Relaxed structures: HfNb2CN2

The Nb and Hf atoms of HfNb2CN2 were arranged in different patterns on the sites that they share. All patterns used one cell of 12 atoms with 6 of these sites, and the atoms and the lattice relaxed.

HfNb2CN2 (C2), relaxed in PBEsol (VASP):
{"group": "C2", "cell": {"a": 5.405, "b": 9.56, "c": 3.14, "beta": 125.47}, "sites": [["C", "2a", 0, 0.0018, 0], ["Hf", "2b", 0, 0.1645, 0.5], ["N", "2a", 0, 0.3293, 0], ["N", "2a", 0, 0.6673, 0], ["Nb", "2b", 0, 0.4933, 0.5], ["Nb", "2b", 0, 0.8438, 0.5]]}
